Computed properties of AgHg2InSe4 (P1)

This crystal was modelled from AgHg2InSe4 (I-42m) by rearranging the Ag and Hg atoms into a pattern of space group P1.

r2SCAN: meta-GGA DFT (VASP), gave the structure
HSE06: hybrid DFT (VASP), at the r2SCAN geometry
PBEsol: plane-wave DFT (VASP), relaxed for itself

Computing times, on virtual CPUs of a shared Intel Xeon server
Method | k-points | One run
r2SCAN (VASP) | 4×4×3 | not given
r2SCAN (GPAW) | 4×4×3 | 34 min on 8 CPUs
PBEsol (VASP) | 4×4×3 | not given
PBE0 (VASP) | 2×2×2 | not given
HSE06 (VASP) | 2×2×2 | not given
One run is the wall time to compute the 16-atom cell from scratch, at fixed geometry with those k-points, plus any analysis of its bands, orbitals and charges, which differs between methods.

Spin-orbit coupling is left out of the properties listed below, though the crystal holds Hg.

Method | Band gap (eV) | Formation energy (eV/atom) | Volume per atom (Å³)
r2SCAN | 0.00 | −0.381 | 28.89
HSE06 | 0.19 | n/a | n/a
PBEsol | 0.00 | −0.280 | 28.17

It has no band gap in r2SCAN. GAM in the program VASP disagrees on the volume per atom, giving 31.92 Å³.

At 0 K, the machine-learned potential PET-MAD-S 1.6 finds no imaginary vibration at the zone centre. In r2SCAN another ordering, of space group Fmm2, lies 5 meV/atom lower.

The crystal is triclinic (P1). Its primitive cell in POSCAR format:
AgHg2InSe4
1.0
-3.0831 3.0807 6.1051
3.0744 -3.0668 6.0937
6.1636 6.1536 0.0026
Se Ag Hg In
8 2 4 2
Direct
0.1303 0.6273 0.0043
0.6324 0.1195 0.4969
0.1115 0.1314 0.255
0.6316 0.6191 0.7556
0.6273 0.128 0.0018
0.1185 0.6321 0.4938
0.6306 0.6191 0.2418
0.1192 0.1202 0.7523
0.0011 0.9981 0.007
0.003 0.5004 0.2453
0.4961 0.5062 0.4969
0.4956 0.0037 0.7523
0.4794 0.9973 0.2427
0.0239 0.4975 0.7537
0.4935 0.4981 0.0001
0.006 0.0018 0.5008

In has 4 Se at 2.58 to 2.65 Å; Ag has 4 Se at 2.61 to 2.66 Å; Hg has 4 Se at 2.61 to 2.78 Å.